Relaxed structures: GaAl2B2As5

In GaAl2B2As5, every As atom was replaced by N, P or Sb. Each began in the structure of GaAl2B2As5, and the atoms and the lattice relaxed within its symmetry.

GaAl2B2As5 (R3m), relaxed in PBEsol (our DFT code):
{"group": "R3m", "cell": {"a": 3.75, "c": 46.717}, "sites": [["Al", "3a", 0, 0, 0.4002], ["Al", "3a", 0, 0, 0.994], ["As", "3a", 0, 0, 0.1591], ["As", "3a", 0, 0, 0.348], ["As", "3a", 0, 0, 0.5502], ["As", "3a", 0, 0, 0.754], ["As", "3a", 0, 0, 0.9412], ["B", "3a", 0, 0, 0.2033], ["B", "3a", 0, 0, 0.5943], ["Ga", "3a", 0, 0, 0.8057]]}

GaAl2B2As5 (R3m), relaxed in LDA (VASP):
{"group": "R3m", "cell": {"a": 3.73, "c": 46.448}, "sites": [["Al", "3a", 0, 0, 0.4002], ["Al", "3a", 0, 0, 0.994], ["As", "3a", 0, 0, 0.159], ["As", "3a", 0, 0, 0.3481], ["As", "3a", 0, 0, 0.5502], ["As", "3a", 0, 0, 0.7541], ["As", "3a", 0, 0, 0.9412], ["B", "3a", 0, 0, 0.2033], ["B", "3a", 0, 0, 0.5943], ["Ga", "3a", 0, 0, 0.8057]]}

GaAl2B2N5 (R3m), relaxed in r2SCAN (our DFT code):
{"group": "R3m", "cell": {"a": 2.921, "c": 35.752}, "sites": [["Al", "3a", 0, 0, 0.3994], ["Al", "3a", 0, 0, 0.9941], ["B", "3a", 0, 0, 0.2031], ["B", "3a", 0, 0, 0.5938], ["Ga", "3a", 0, 0, 0.8058], ["N", "3a", 0, 0, 0.1611], ["N", "3a", 0, 0, 0.3474], ["N", "3a", 0, 0, 0.5512], ["N", "3a", 0, 0, 0.7523], ["N", "3a", 0, 0, 0.9417]]}

GaAl2B2N5 (R3m), relaxed in PBEsol (our DFT code):
{"group": "R3m", "cell": {"a": 2.916, "c": 35.822}, "sites": [["Al", "3a", 0, 0, 0.3993], ["Al", "3a", 0, 0, 0.9939], ["B", "3a", 0, 0, 0.2033], ["B", "3a", 0, 0, 0.5938], ["Ga", "3a", 0, 0, 0.8058], ["N", "3a", 0, 0, 0.1613], ["N", "3a", 0, 0, 0.3474], ["N", "3a", 0, 0, 0.5512], ["N", "3a", 0, 0, 0.7526], ["N", "3a", 0, 0, 0.9413]]}

GaAl2B2Sb5 (R3m), relaxed in LDA (VASP):
{"group": "R3m", "cell": {"a": 4.052, "c": 50.507}, "sites": [["Al", "3a", 0, 0, 0.0062], ["Al", "3a", 0, 0, 0.5998], ["B", "3a", 0, 0, 0.4053], ["B", "3a", 0, 0, 0.7965], ["Ga", "3a", 0, 0, 0.1944], ["Sb", "3a", 0, 0, 0.0588], ["Sb", "3a", 0, 0, 0.2457], ["Sb", "3a", 0, 0, 0.45], ["Sb", "3a", 0, 0, 0.6519], ["Sb", "3a", 0, 0, 0.8414]]}

GaAl2B2P5 (R3m), held on the lattice of GaAl2B2As5, relaxed in PBEsol (our DFT code):
{"group": "R3m", "cell": {"a": 3.75, "c": 46.717}, "sites": [["Al", "3a", 0, 0, 0.006], ["Al", "3a", 0, 0, 0.5993], ["B", "3a", 0, 0, 0.4068], ["B", "3a", 0, 0, 0.7971], ["Ga", "3a", 0, 0, 0.1933], ["P", "3a", 0, 0, 0.0594], ["P", "3a", 0, 0, 0.2458], ["P", "3a", 0, 0, 0.4497], ["P", "3a", 0, 0, 0.6523], ["P", "3a", 0, 0, 0.8402]]}
